Computed properties of Zr2GaN (R3m)

The starting structure is a calculated one from the Alexandria database (agm005117561).

Method
The geometry is from r2SCAN (our DFT code, 500 eV cutoff) under symmetry constraints. Values from PBEsol (our DFT code) follow a separate relaxation.

Computing times, on virtual CPUs of a shared AMD EPYC server
Method | k-points | One run
r2SCAN (our DFT code) | 13×13×13 | 78 s on 1 CPU
PBEsol (our DFT code) | 13×13×13 | 46 s on 1 CPU
LAK (VASP) | 13×13×13 | not given
HSE06 (our DFT code) | 11×11×11 | 49 s on 8 CPUs
RPA@r2SCAN (VASP) | n/a | not given
One run is the wall time to compute the 4-atom cell from scratch, at fixed geometry with those k-points, plus any analysis of its bands, orbitals and charges, which differs between methods. The RPA's time for a cell covers about twenty starts of its program, on the primitive cell and several k-meshes, which count as one run.

The plasma energy is the unscreened one, from the bands' slopes on the Fermi surface, which was sampled on a fine grid of its own, and not on the k-mesh. It is not the plasmon's energy, which is shifted by transitions between bands. Among metals that have been measured, Drude fits to optical data mostly come within 10% of such values for simple and noble metals. They are up to about 40% lower for transition metals and their compounds, and lower still for strongly correlated ones. The mean over directions is a root mean square. The resistivity is only the part that phonons cause in a perfect, ordered crystal, by the Boltzmann equation with harmonic phonons and no thermal expansion. In tests, half of 74 compounds measured 1.1 to 2 times r2SCAN's value, or 1.2 to 2.1 times PBEsol's, in part from their defects. A quarter measured more, carbides often several times as much, and a few about a third less than was computed. The mean over directions is the inverse of the mean conductivity, and is near a polycrystal's value.

Structure
data_Zr2GaN
_symmetry_space_group_name_H-M 'R3m'
_symmetry_Int_Tables_number 160
_cell_length_a 3.25
_cell_length_b 3.25
_cell_length_c 21.187
_cell_angle_alpha 90
_cell_angle_beta 90
_cell_angle_gamma 120
loop_
_atom_site_label
_atom_site_fract_x
_atom_site_fract_y
_atom_site_fract_z
N1 0 0 0.6078
Ga1 0 0 0.4392
Zr1 0 0 0
Zr2 0 0 0.2131

Properties
Property | Method and value
Formation energy (eV/atom) | r2SCAN gives −1.252, PBEsol gives −1.258
Volume per atom (Å³) | r2SCAN gives 16.15, PBEsol gives 15.77
Resistivity from phonons at 300 K (mean over directions), in μΩ cm | r2SCAN gives 33.6, PBEsol gives 29.7
Drude plasma energy (mean over directions), in eV | r2SCAN gives 3.94, PBEsol gives 3.82

It has no band gap in r2SCAN, and the states at the Fermi level are mainly Zr d. It has none in HSE06 either. Local-orbital vdW-DF2 in the program SIESTA disagrees on the volume per atom, giving 17.41 Å³.

Stability
At 0 K, r2SCAN finds no imaginary vibration in a supercell of 500 atoms. The RPA's numerical error is about 5 meV per atom in a crystal with a clear gap and 15 in one without, or at times three times that, so it doesn't resolve smaller differences. In RPA@r2SCAN (VASP), at the r2SCAN geometry, this crystal's formation energy from the elements is −1.196 eV/atom.